Relaxed structures: CdSn2Te3

Films of CdSn2Te3 with (100) faces were cut to different thicknesses. Each has the bulk's composition, and bare surfaces. Indices refer to the conventional cell of the ordered crystal (I4/mmm). On the cubic axes of the simpler crystal in which Cd and Sn aren't told apart, (100) is of the type {110}. The in-plane lattice was held at the bulk's, and all atoms relaxed.

The (100) surface of CdSn2Te3 (I4/mmm), 4.4 Å film, relaxed in r2SCAN:
12
Lattice="4.4427 0 0 0 18.7425 0 0 0 15.1922" pbc="T T F"
Te 2.221 0 5.31
Sn 2.221 2.933 6.35
Sn 2.221 15.81 6.35
Te 2.221 6.738 6.889
Te 2.221 12.004 6.889
Cd 0 0 7.105
Cd 2.221 9.371 8.087
Te 0 2.633 8.303
Te 0 16.11 8.303
Sn 0 6.439 8.842
Sn 0 12.304 8.842
Te 0 9.371 9.882

The (100) surface of CdSn2Te3 (I4/mmm), 4.4 Å film, relaxed in PBEsol:
12
Lattice="4.3788 0 0 0 18.5332 0 0 0 15.1922" pbc="T T F"
Te 2.189 0 5.491
Sn 2.189 2.996 6.428
Sn 2.189 15.537 6.428
Te 2.189 6.561 6.807
Te 2.189 11.973 6.807
Cd 0 0 7.244
Cd 2.189 9.267 7.948
Te 0 2.706 8.385
Te 0 15.827 8.385
Sn 0 6.271 8.765
Sn 0 12.262 8.765
Te 0 9.267 9.701

The (100) surface of CdSn2Te3 (I4/mmm), 6.6 Å film, relaxed in r2SCAN:
18
Lattice="4.4427 0 0 0 18.7425 0 0 0 17.3844" pbc="T T F"
Sn 2.221 3.145 6.547
Te 2.221 6.439 6.477
Te 2.221 12.304 6.477
Sn 2.221 15.598 6.547
Te 2.221 0 6.673
Cd 2.221 9.371 6.784
Cd 0 0 8.692
Te 0 3.241 8.692
Sn 0 6.367 8.692
Te 0 9.371 8.692
Sn 0 12.376 8.692
Te 0 15.502 8.692
Cd 2.221 9.371 10.601
Te 2.221 0 10.712
Sn 2.221 3.145 10.837
Sn 2.221 15.598 10.837
Te 2.221 6.439 10.908
Te 2.221 12.304 10.908

The (100) surface of CdSn2Te3 (I4/mmm), 6.6 Å film, relaxed in PBEsol:
18
Lattice="4.3788 0 0 0 18.5332 0 0 0 17.3844" pbc="T T F"
Te 2.189 6.33 6.504
Te 2.189 12.204 6.504
Sn 2.189 3.124 6.555
Sn 2.189 15.409 6.555
Te 2.189 0 6.7
Cd 2.189 9.267 6.802
Cd 0 0 8.692
Te 0 3.203 8.692
Sn 0 6.272 8.692
Te 0 9.267 8.692
Sn 0 12.261 8.692
Te 0 15.331 8.692
Cd 2.189 9.267 10.583
Te 2.189 0 10.684
Sn 2.189 3.124 10.829
Sn 2.189 15.409 10.829
Te 2.189 6.33 10.88
Te 2.189 12.204 10.88

The (100) surface of CdSn2Te3 (I4/mmm), 8.8 Å film, relaxed in r2SCAN:
24
Lattice="4.4427 0 0 0 18.7425 0 0 0 19.5766" pbc="T T F"
Te 2.221 0 5.831
Sn 2.221 3.065 6.154
Sn 2.221 15.677 6.154
Te 2.221 6.726 6.626
Te 2.221 12.016 6.626
Cd 2.221 9.371 7.622
Cd 0 0 7.71
Te 0 3.083 8.101
Te 0 15.66 8.101
Sn 0 6.352 8.598
Sn 0 12.391 8.598
Te 0 9.371 9.506
Te 2.221 0 10.07
Sn 2.221 3.019 10.979
Sn 2.221 15.723 10.979
Te 2.221 6.288 11.475
Te 2.221 12.454 11.475
Cd 2.221 9.371 11.867
Cd 0 0 11.954
Te 0 2.645 12.95
Te 0 16.098 12.95
Sn 0 6.306 13.422
Sn 0 12.436 13.422
Te 0 9.371 13.745

The (100) surface of CdSn2Te3 (I4/mmm), 8.8 Å film, relaxed in PBEsol:
24
Lattice="4.3788 0 0 0 18.5332 0 0 0 19.5766" pbc="T T F"
Te 2.189 0 6.024
Sn 2.189 3.071 6.426
Sn 2.189 15.462 6.426
Te 2.189 6.598 6.578
Te 2.189 11.935 6.578
Cd 2.189 9.267 7.532
Cd 0 0 7.878
Te 0 3.07 8.394
Te 0 15.463 8.394
Sn 0 6.285 8.575
Sn 0 12.249 8.575
Te 0 9.267 9.424
Te 2.189 0 10.152
Sn 2.189 2.982 11.002
Sn 2.189 15.551 11.002
Te 2.189 6.196 11.182
Te 2.189 12.337 11.182
Cd 2.189 9.267 11.699
Cd 0 0 12.045
Te 0 2.668 12.999
Te 0 15.865 12.999
Sn 0 6.196 13.151
Sn 0 12.338 13.151
Te 0 9.267 13.553
